Relaxed structures: Mg2YGa4

Films of Mg2YGa4 with (001) faces were cut to different thicknesses. Each has the bulk's composition, and bare surfaces. Indices refer to the conventional cell of the ordered crystal (C2/c). The in-plane lattice was held at the bulk's, and all atoms relaxed.

The (001) surface of Mg2YGa4 (C2/c), 5.7 Å film, relaxed in PBEsol:
14
Lattice="5.7885 0 0 -2.8942 8.132 0 0 0 18.4365" pbc="T T F"
Ga 0.284 2.137 6.516
Mg 3.65 3.01 7.709
Mg 0.804 4.436 7.706
Y 1.923 7.8 7.666
Ga 1.93 0.889 8.005
Ga -0.8 6.532 8.226
Ga 2.934 5.347 9.1
Ga -0.04 2.043 9.337
Ga 3.694 0.858 10.21
Ga 0.964 6.501 10.432
Mg 2.091 2.954 10.731
Mg -0.756 4.38 10.727
Y -1.923 7.722 10.77
Ga 2.61 5.253 11.921

The (001) surface of Mg2YGa4 (C2/c), 5.7 Å film, relaxed in r2SCAN:
14
Lattice="5.8369 0 0 -2.9184 8.1923 0 0 0 18.4365" pbc="T T F"
Ga 0.298 2.198 6.569
Y 1.958 7.863 7.646
Mg 3.681 3.013 7.716
Mg 0.798 4.499 7.734
Ga 1.925 0.916 8.036
Ga -0.807 6.614 8.213
Ga 2.984 5.381 9.054
Ga -0.066 2.064 9.383
Ga 3.726 0.83 10.224
Ga 0.993 6.529 10.401
Mg 2.12 2.946 10.703
Mg -0.763 4.432 10.721
Y -1.958 7.774 10.79
Ga 2.621 5.246 11.868

The (001) surface of Mg2YGa4 (C2/c), 8.6 Å film, relaxed in PBEsol:
21
Lattice="5.7885 0 0 -2.8942 8.132 0 0 0 21.3085" pbc="T T F"
Ga -0.087 2.496 6.854
Mg 3.034 3.176 7.056
Ga -1.26 6.704 7.419
Ga 1.622 0.956 7.929
Y 1.571 8.029 7.924
Mg 0.409 4.771 8.277
Ga 3.204 5.219 8.948
Ga -0.045 2.168 9.57
Mg 2.703 2.645 10.005
Ga 1.378 6.388 10.368
Y -1.485 7.575 10.654
Ga 4.272 0.631 10.94
Mg -0.191 4.374 11.303
Ga 2.85 4.851 11.738
Ga 0.31 1.801 12.361
Mg 3.304 2.248 13.032
Ga -1.272 6.063 13.38
Y 1.571 7.122 13.384
Ga 1.634 0.315 13.89
Mg 0.14 3.843 14.252
Ga 2.807 4.523 14.454

The (001) surface of Mg2YGa4 (C2/c), 8.6 Å film, relaxed in r2SCAN:
21
Lattice="5.8369 0 0 -2.9184 8.1923 0 0 0 21.3085" pbc="T T F"
Ga -0.167 2.592 6.918
Mg 2.969 3.267 6.954
Ga -1.26 6.848 7.431
Ga 1.608 1.043 7.878
Y 1.581 8.123 7.909
Mg 0.293 4.857 8.355
Ga 3.14 5.336 8.795
Ga 0.085 2.199 9.659
Mg 2.926 2.703 9.867
Ga 1.438 6.436 10.382
Y -1.452 7.632 10.654
Ga 4.356 0.636 10.927
Mg 0.008 4.368 11.442
Ga 3.004 4.872 11.65
Ga 0.222 1.735 12.513
Mg 3.211 2.214 12.953
Ga -1.311 6.028 13.43
Y 1.581 7.14 13.399
Ga 1.658 0.223 13.877
Mg 0.05 3.804 14.355
Ga 2.751 4.479 14.391

The (001) surface of Mg2YGa4 (C2/c), 11.5 Å film, relaxed in PBEsol:
28
Lattice="5.7885 0 0 -2.8942 8.132 0 0 0 24.1805" pbc="T T F"
Ga 0.034 2.321 6.669
Mg 3.259 3.089 7.152
Ga -1.143 6.637 7.557
Ga 1.701 0.931 7.927
Y 1.629 7.915 7.926
Mg 0.528 4.615 8.137
Ga 3.163 5.228 8.968
Ga -0.139 2.112 9.416
Mg 2.567 2.67 10.092
Ga 1.291 6.303 10.409
Y -1.535 7.585 10.719
Ga 4.235 0.603 10.899
Mg -0.508 4.348 11.119
Ga 2.606 4.767 11.954
Ga 0.288 1.881 12.226
Mg 3.403 2.301 13.061
Ga -1.341 6.045 13.282
Y 1.535 7.195 13.462
Ga 1.603 0.346 13.771
Mg 0.327 3.979 14.088
Ga 3.033 4.536 14.765
Ga -0.269 1.42 15.212
Mg 2.366 2.033 16.044
Ga 1.193 5.718 16.253
Y -1.629 6.865 16.254
Ga 4.037 0.011 16.623
Mg -0.364 3.56 17.029
Ga 2.86 4.328 17.512

The (001) surface of Mg2YGa4 (C2/c), 11.5 Å film, relaxed in r2SCAN:
28
Lattice="5.8369 0 0 -2.9184 8.1923 0 0 0 24.1805" pbc="T T F"
Ga -0.292 2.694 6.849
Mg 2.851 3.412 6.848
Ga -1.277 6.978 7.447
Ga 1.53 1.186 7.819
Y 4.403 0.045 7.938
Mg 0.193 4.927 8.362
Ga 3.007 5.521 8.693
Ga 0.019 2.271 9.605
Mg 2.966 2.827 9.704
Ga 1.322 6.507 10.404
Y -1.55 7.765 10.687
Ga 4.274 0.718 10.942
Mg 0.069 4.315 11.487
Ga 2.981 4.94 11.502
Ga -0.062 1.757 12.679
Mg 2.849 2.382 12.694
Ga -1.356 5.98 13.239
Y 1.55 7.124 13.493
Ga 1.597 0.19 13.777
Mg -0.047 3.87 14.477
Ga 2.899 4.426 14.576
Ga -0.088 1.177 15.488
Mg 2.725 1.77 15.818
Y -1.484 6.652 16.242
Ga 1.388 5.511 16.362
Ga 1.277 7.912 16.734
Mg 0.068 3.285 17.332
Ga 3.211 4.003 17.332

The (001) surface of Mg2YGa4 (C2/c), 14.4 Å film, relaxed in PBEsol:
35
Lattice="5.7885 0 0 -2.8942 8.132 0 0 0 27.0525" pbc="T T F"
Ga -0.019 2.345 6.722
Mg 3.188 3.082 7.138
Ga -1.119 6.616 7.655
Ga 1.649 0.909 7.894
Y 1.587 7.97 7.938
Mg 0.543 4.602 8.146
Ga 3.149 5.2 9.023
Ga -0.135 2.107 9.473
Mg 2.573 2.626 10.055
Ga 1.242 6.336 10.379
Y -1.586 7.566 10.735
Ga 4.196 0.599 10.929
Mg -0.469 4.354 11.14
Ga 2.63 4.82 11.853
Ga 0.282 1.88 12.201
Mg 3.342 2.335 12.994
Ga -1.336 5.98 13.311
Y 1.507 7.205 13.526
Ga 1.558 0.297 13.742
Mg 0.447 3.942 14.059
Ga 3.176 4.397 14.852
Ga -0.264 1.457 15.2
Mg 2.425 1.923 15.912
Ga 1.302 5.678 16.123
Y -1.586 6.843 16.317
Ga 1.242 8.073 16.673
Mg -0.321 3.651 16.998
Ga 2.759 4.171 17.579
Ga 0.255 1.077 18.03
Mg 3.437 1.675 18.906
Y 1.587 6.439 19.115
Ga -1.245 5.368 19.159
Ga -1.119 7.793 19.398
Mg 0.294 3.195 19.915
Ga 2.876 3.932 20.331

The (001) surface of Mg2YGa4 (C2/c), 14.4 Å film, relaxed in r2SCAN:
35
Lattice="5.8369 0 0 -2.9184 8.1923 0 0 0 27.0525" pbc="T T F"
Ga -0.242 2.776 6.846
Mg 2.903 3.501 6.835
Ga -1.252 7.047 7.42
Ga 1.585 1.259 7.769
Y 4.463 0.116 7.904
Mg 0.237 5.011 8.345
Ga 3.068 5.582 8.699
Ga 0.107 2.34 9.599
Mg 3.03 2.909 9.675
Ga 1.388 6.582 10.388
Y -1.497 7.829 10.67
Ga 4.316 0.786 10.892
Mg 0.067 4.429 11.453
Ga 2.995 5.018 11.54
Ga 0.023 1.865 12.556
Mg 2.888 2.439 12.619
Ga -1.308 6.06 13.28
Y 1.58 7.258 13.526
Ga 1.61 0.264 13.773
Mg -0.031 3.885 14.433
Ga 2.942 4.459 14.497
Ga 0.077 1.306 15.513
Mg 2.986 1.895 15.6
Ga 1.397 5.537 16.16
Y -1.497 6.687 16.383
Ga 1.388 7.934 16.664
Mg 0.112 3.415 17.377
Ga 3.025 3.984 17.454
Ga 0.149 0.742 18.354
Mg 3.155 1.313 18.707
Y 1.545 6.208 19.148
Ga -1.334 5.065 19.284
Ga -1.252 7.469 19.632
Mg -0.016 2.823 20.217
Ga 2.676 3.547 20.207
